Relaxed structures: Ba3SrGa4Si4

A uniaxial stress strained Ba3SrGa4Si4 along [0001]. Positive strain is tensile. The atoms and the rest of the lattice relaxed, so that the only stress is the imposed one.

Ba3SrGa4Si4 (P-6m2), relaxed in LDA (VASP):
{"group": "P-6m2", "cell": {"a": 8.327, "c": 4.902}, "sites": [["Ba", "3j", 0.3336, 0.1668, 0], ["Ga", "1b", 0, 0, 0.5], ["Ga", "3k", 0.0017, 0.5009, 0.5], ["Si", "1f", "2/3", "1/3", 0.5], ["Si", "3k", 0.1673, 0.3347, 0.5], ["Sr", "1c", "1/3", "2/3", 0]]}

Ba3SrGa4Si4 (P-6m2), relaxed in MS-PBEl (VASP):
{"group": "P-6m2", "cell": {"a": 8.484, "c": 5.06}, "sites": [["Ba", "3j", 0.1667, 0.3335, 0], ["Ga", "1b", 0, 0, 0.5], ["Ga", "3k", 0.5008, 0.0017, 0.5], ["Si", "1d", "1/3", "2/3", 0.5], ["Si", "3k", 0.3345, 0.1672, 0.5], ["Sr", "1e", "2/3", "1/3", 0]]}

Ba3SrGa4Si4 (P-6m2), relaxed in HISS (our DFT code):
{"group": "P-6m2", "cell": {"a": 8.405, "c": 5.078}, "sites": [["Ba", "3j", 0.3333, 0.1667, 0], ["Ga", "1b", 0, 0, 0.5], ["Ga", "3k", 0.0016, 0.5008, 0.5], ["Si", "1f", "2/3", "1/3", 0.5], ["Si", "3k", 0.1672, 0.3344, 0.5], ["Sr", "1c", "1/3", "2/3", 0]]}

Ba3SrGa4Si4 (P-6m2), -0.75% uniaxial strain along [0001], relaxed in PBEsol (our DFT code) (doubtful):
{"group": "P-6m2", "cell": {"a": 8.415, "c": 4.909}, "sites": [["Ba", "3j", 0.1668, 0.3336, 0], ["Ga", "1b", 0, 0, 0.5], ["Ga", "3k", 0.5008, 0.0017, 0.5], ["Si", "1d", "1/3", "2/3", 0.5], ["Si", "3k", 0.3346, 0.1673, 0.5], ["Sr", "1e", "2/3", "1/3", 0]]}

Ba3SrGa4Si4 (P-6m2), -0.75% uniaxial strain along [0001], relaxed in r2SCAN (our DFT code):
{"group": "P-6m2", "cell": {"a": 8.455, "c": 5.029}, "sites": [["Ba", "3j", 0.3336, 0.1668, 0], ["Ga", "1b", 0, 0, 0.5], ["Ga", "3k", 0.002, 0.501, 0.5], ["Si", "1f", "2/3", "1/3", 0.5], ["Si", "3k", 0.1674, 0.3349, 0.5], ["Sr", "1c", "1/3", "2/3", 0]]}

Ba3SrGa4Si4 (P-6m2), -0.75% uniaxial strain along [0001], relaxed in MS-PBEl (VASP):
{"group": "P-6m2", "cell": {"a": 8.496, "c": 5.021}, "sites": [["Ba", "3j", 0.3333, 0.1667, 0], ["Ga", "1b", 0, 0, 0.5], ["Ga", "3k", 0.001, 0.5005, 0.5], ["Si", "1f", "2/3", "1/3", 0.5], ["Si", "3k", 0.1673, 0.3347, 0.5], ["Sr", "1c", "1/3", "2/3", 0]]}

Ba3SrGa4Si4 (P-6m2), -0.75% uniaxial strain along [0001], relaxed in HISS (our DFT code):
{"group": "P-6m2", "cell": {"a": 8.414, "c": 5.039}, "sites": [["Ba", "3j", 0.1667, 0.3334, 0], ["Ga", "1b", 0, 0, 0.5], ["Ga", "3k", 0.5008, 0.0016, 0.5], ["Si", "1d", "1/3", "2/3", 0.5], ["Si", "3k", 0.3345, 0.1673, 0.5], ["Sr", "1e", "2/3", "1/3", 0]]}

Ba3SrGa4Si4 (P-6m2), -1.5% uniaxial strain along [0001], relaxed in PBEsol (our DFT code) (doubtful):
{"group": "P-6m2", "cell": {"a": 8.426, "c": 4.872}, "sites": [["Ba", "3j", 0.3337, 0.1668, 0], ["Ga", "1b", 0, 0, 0.5], ["Ga", "3k", 0.0018, 0.5009, 0.5], ["Si", "1f", "2/3", "1/3", 0.5], ["Si", "3k", 0.1673, 0.3347, 0.5], ["Sr", "1c", "1/3", "2/3", 0]]}

Ba3SrGa4Si4 (P-6m2), -1.5% uniaxial strain along [0001], relaxed in r2SCAN (our DFT code):
{"group": "P-6m2", "cell": {"a": 8.466, "c": 4.991}, "sites": [["Ba", "3j", 0.1668, 0.3336, 0], ["Ga", "1b", 0, 0, 0.5], ["Ga", "3k", 0.501, 0.0021, 0.5], ["Si", "1d", "1/3", "2/3", 0.5], ["Si", "3k", 0.335, 0.1675, 0.5], ["Sr", "1e", "2/3", "1/3", 0]]}

Ba3SrGa4Si4 (P-6m2), -1.5% uniaxial strain along [0001], relaxed in MS-PBEl (VASP):
{"group": "P-6m2", "cell": {"a": 8.511, "c": 4.983}, "sites": [["Ba", "3j", 0.3333, 0.1666, 0], ["Ga", "1b", 0, 0, 0.5], ["Ga", "3k", 0.0009, 0.5004, 0.5], ["Si", "1f", "2/3", "1/3", 0.5], ["Si", "3k", 0.1674, 0.3348, 0.5], ["Sr", "1c", "1/3", "2/3", 0]]}

Ba3SrGa4Si4 (P-6m2), -1.5% uniaxial strain along [0001], relaxed in HISS (our DFT code):
{"group": "P-6m2", "cell": {"a": 8.423, "c": 5.001}, "sites": [["Ba", "3j", 0.3334, 0.1667, 0], ["Ga", "1b", 0, 0, 0.5], ["Ga", "3k", 0.0017, 0.5009, 0.5], ["Si", "1f", "2/3", "1/3", 0.5], ["Si", "3k", 0.1673, 0.3346, 0.5], ["Sr", "1c", "1/3", "2/3", 0]]}

Ba3SrGa4Si4 (P-6m2), -2.25% uniaxial strain along [0001], relaxed in PBEsol (our DFT code) (doubtful):
{"group": "P-6m2", "cell": {"a": 8.439, "c": 4.835}, "sites": [["Ba", "3j", 0.1669, 0.3337, 0], ["Ga", "1b", 0, 0, 0.5], ["Ga", "3k", 0.5009, 0.0019, 0.5], ["Si", "1d", "1/3", "2/3", 0.5], ["Si", "3k", 0.3348, 0.1674, 0.5], ["Sr", "1e", "2/3", "1/3", 0]]}

Ba3SrGa4Si4 (P-6m2), -2.25% uniaxial strain along [0001], relaxed in LDA (VASP):
{"group": "P-6m2", "cell": {"a": 8.361, "c": 4.792}, "sites": [["Ba", "3j", 0.3337, 0.1669, 0], ["Ga", "1b", 0, 0, 0.5], ["Ga", "3k", 0.002, 0.501, 0.5], ["Si", "1f", "2/3", "1/3", 0.5], ["Si", "3k", 0.1675, 0.335, 0.5], ["Sr", "1c", "1/3", "2/3", 0]]}

Ba3SrGa4Si4 (P-6m2), -2.25% uniaxial strain along [0001], relaxed in r2SCAN (our DFT code):
{"group": "P-6m2", "cell": {"a": 8.477, "c": 4.953}, "sites": [["Ba", "3j", 0.1668, 0.3336, 0], ["Ga", "1b", 0, 0, 0.5], ["Ga", "3k", 0.5011, 0.0022, 0.5], ["Si", "1d", "1/3", "2/3", 0.5], ["Si", "3k", 0.3351, 0.1676, 0.5], ["Sr", "1e", "2/3", "1/3", 0]]}

Ba3SrGa4Si4 (P-6m2), -2.25% uniaxial strain along [0001], relaxed in MS-PBEl (VASP):
{"group": "P-6m2", "cell": {"a": 8.527, "c": 4.945}, "sites": [["Ba", "3j", 0.1666, 0.3333, 0], ["Ga", "1b", 0, 0, 0.5], ["Ga", "3k", 0.5004, 0.0008, 0.5], ["Si", "1d", "1/3", "2/3", 0.5], ["Si", "3k", 0.3349, 0.1675, 0.5], ["Sr", "1e", "2/3", "1/3", 0]]}

Ba3SrGa4Si4 (P-6m2), -2.25% uniaxial strain along [0001], relaxed in HISS (our DFT code):
{"group": "P-6m2", "cell": {"a": 8.433, "c": 4.963}, "sites": [["Ba", "3j", 0.3335, 0.1667, 0], ["Ga", "1b", 0, 0, 0.5], ["Ga", "3k", 0.0018, 0.5009, 0.5], ["Si", "1f", "2/3", "1/3", 0.5], ["Si", "3k", 0.1674, 0.3347, 0.5], ["Sr", "1c", "1/3", "2/3", 0]]}

Ba3SrGa4Si4 (P-6m2), -2.25% uniaxial strain along [0001], relaxed in HSE06 (our DFT code):
{"group": "P-6m2", "cell": {"a": 8.487, "c": 4.943}, "sites": [["Ba", "3j", 0.3335, 0.1668, 0], ["Ga", "1b", 0, 0, 0.5], ["Ga", "3k", 0.0019, 0.5009, 0.5], ["Si", "1f", "2/3", "1/3", 0.5], ["Si", "3k", 0.1673, 0.3347, 0.5], ["Sr", "1c", "1/3", "2/3", 0]]}

Ba3SrGa4Si4 (P-6m2), -2.25% uniaxial strain along [0001], other dimensions held, relaxed in PBEsol (our DFT code) (doubtful):
{"group": "P-6m2", "cell": {"a": 8.404, "c": 4.835}, "sites": [["Ba", "3j", 0.1669, 0.3337, 0], ["Ga", "1b", 0, 0, 0.5], ["Ga", "3k", 0.5009, 0.0018, 0.5], ["Si", "1d", "1/3", "2/3", 0.5], ["Si", "3k", 0.3348, 0.1674, 0.5], ["Sr", "1e", "2/3", "1/3", 0]]}

Ba3SrGa4Si4 (P-6m2), -2.25% uniaxial strain along [0001], other dimensions held, relaxed in r2SCAN (our DFT code):
{"group": "P-6m2", "cell": {"a": 8.445, "c": 4.953}, "sites": [["Ba", "3j", 0.1668, 0.3336, 0], ["Ga", "1b", 0, 0, 0.5], ["Ga", "3k", 0.5011, 0.0021, 0.5], ["Si", "1d", "1/3", "2/3", 0.5], ["Si", "3k", 0.3351, 0.1675, 0.5], ["Sr", "1e", "2/3", "1/3", 0]]}

Ba3SrGa4Si4 (P-6m2), -2.25% uniaxial strain along [0001], other dimensions held, relaxed in MS-PBEl (VASP):
{"group": "P-6m2", "cell": {"a": 8.484, "c": 4.945}, "sites": [["Ba", "3j", 0.1666, 0.3333, 0], ["Ga", "1b", 0, 0, 0.5], ["Ga", "3k", 0.5004, 0.0008, 0.5], ["Si", "1d", "1/3", "2/3", 0.5], ["Si", "3k", 0.3349, 0.1674, 0.5], ["Sr", "1e", "2/3", "1/3", 0]]}

Ba3SrGa4Si4 (P-6m2), -2.25% uniaxial strain along [0001], other dimensions held, relaxed in HISS (our DFT code):
{"group": "P-6m2", "cell": {"a": 8.408, "c": 4.963}, "sites": [["Ba", "3j", 0.3334, 0.1667, 0], ["Ga", "1b", 0, 0, 0.5], ["Ga", "3k", 0.0018, 0.5009, 0.5], ["Si", "1f", "2/3", "1/3", 0.5], ["Si", "3k", 0.1673, 0.3347, 0.5], ["Sr", "1c", "1/3", "2/3", 0]]}
